Relaxed structures: LaPtGaN

One point defect at a time was put into LaPtGaN: Ga-on-La antisite; Pt vacancy; Ga-on-Pt antisite. The perfect cell has 32 atoms. Its lattice was held, and the atoms relaxed.

A neutral Ga-on-La antisite in LaPtGaN (P4/nmm), 32-atom cell, relaxed in r2SCAN:
{"group": "I4mm", "cell": {"a": 7.945, "c": 17.887}, "sites": [["Ga", "2a", 0, 0, 0.1974], ["Ga", "2a", 0, 0, 0.4184], ["Ga", "2a", 0, 0, 0.9157], ["Ga", "4b", 0, 0.5, 0.4155], ["Ga", "8c", 0.241, 0.241, 0.0852], ["La", "2a", 0, 0, 0.6736], ["La", "4b", 0, 0.5, 0.1761], ["La", "8c", 0.2476, 0.2476, 0.8191], ["N", "2a", 0, 0, 0.3098], ["N", "2a", 0, 0, 0.8088], ["N", "4b", 0, 0.5, 0.3075], ["N", "8c", 0.2316, 0.2316, 0.6909], ["Pt", "8d", 0, 0.2499, 0.5017], ["Pt", "8d", 0, 0.2518, 0.9977]]}

A neutral Ga-on-La antisite in LaPtGaN (P4/nmm), 32-atom cell, relaxed in PBEsol:
{"group": "I4mm", "cell": {"a": 7.854, "c": 17.897}, "sites": [["Ga", "2a", 0, 0, 0.1967], ["Ga", "2a", 0, 0, 0.4183], ["Ga", "2a", 0, 0, 0.9135], ["Ga", "4b", 0, 0.5, 0.4141], ["Ga", "8c", 0.2391, 0.2391, 0.0862], ["La", "2a", 0, 0, 0.6735], ["La", "4b", 0, 0.5, 0.1769], ["La", "8c", 0.248, 0.248, 0.8191], ["N", "2a", 0, 0, 0.3099], ["N", "2a", 0, 0, 0.807], ["N", "4b", 0, 0.5, 0.3067], ["N", "8c", 0.233, 0.233, 0.6916], ["Pt", "8d", 0, 0.2504, 0.5027], ["Pt", "8d", 0, 0.2517, 0.9967]]}

A neutral Pt vacancy in LaPtGaN (P4/nmm), 32-atom cell, relaxed in r2SCAN:
{"group": "I-4m2", "cell": {"a": 7.945, "c": 17.887}, "sites": [["Ga", "8i", 0, 0.2408, 0.0807], ["Ga", "8i", 0, 0.2505, 0.5833], ["La", "8i", 0, 0.2497, 0.3228], ["La", "8i", 0, 0.2506, 0.8213], ["N", "8i", 0, 0.2443, 0.19], ["N", "8i", 0, 0.2506, 0.6911], ["Pt", "2b", 0, 0, 0.5], ["Pt", "4f", 0, 0.5, 0.0003], ["Pt", "8g", 0.2473, 0.2473, 0]]}

A neutral Pt vacancy in LaPtGaN (P4/nmm), 32-atom cell, relaxed in PBEsol:
{"group": "I-4m2", "cell": {"a": 7.854, "c": 17.897}, "sites": [["Ga", "8i", 0, 0.2347, 0.0819], ["Ga", "8i", 0, 0.2525, 0.5838], ["La", "8i", 0, 0.2507, 0.8202], ["La", "8i", 0, 0.2518, 0.3229], ["N", "8i", 0, 0.2457, 0.1912], ["N", "8i", 0, 0.2521, 0.6911], ["Pt", "2b", 0, 0, 0.5], ["Pt", "4f", 0, 0.5, 0.0027], ["Pt", "8g", 0.247, 0.247, 0]]}

A neutral Ga-on-Pt antisite in LaPtGaN (P4/nmm), 32-atom cell, relaxed in r2SCAN:
{"group": "I-4m2", "cell": {"a": 7.945, "c": 17.887}, "sites": [["Ga", "2a", 0, 0, 0], ["Ga", "8i", 0, 0.2508, 0.5834], ["Ga", "8i", 0, 0.2565, 0.0861], ["La", "8i", 0, 0.2473, 0.3223], ["La", "8i", 0, 0.2501, 0.8222], ["N", "8i", 0, 0.2475, 0.1925], ["N", "8i", 0, 0.2496, 0.6913], ["Pt", "2b", 0, 0, 0.5], ["Pt", "4f", 0, 0.5, 0.5002], ["Pt", "8g", 0.2452, 0.2452, 0]]}

A neutral Ga-on-Pt antisite in LaPtGaN (P4/nmm), 32-atom cell, relaxed in PBEsol:
{"group": "I-4m2", "cell": {"a": 7.854, "c": 17.897}, "sites": [["Ga", "2a", 0, 0, 0], ["Ga", "8i", 0, 0.251, 0.5844], ["Ga", "8i", 0, 0.2567, 0.0875], ["La", "8i", 0, 0.2473, 0.322], ["La", "8i", 0, 0.2503, 0.8217], ["N", "8i", 0, 0.2473, 0.1934], ["N", "8i", 0, 0.2501, 0.6918], ["Pt", "2b", 0, 0, 0.5], ["Pt", "4f", 0, 0.5, 0.0001], ["Pt", "8g", 0.2445, 0.2445, 0]]}
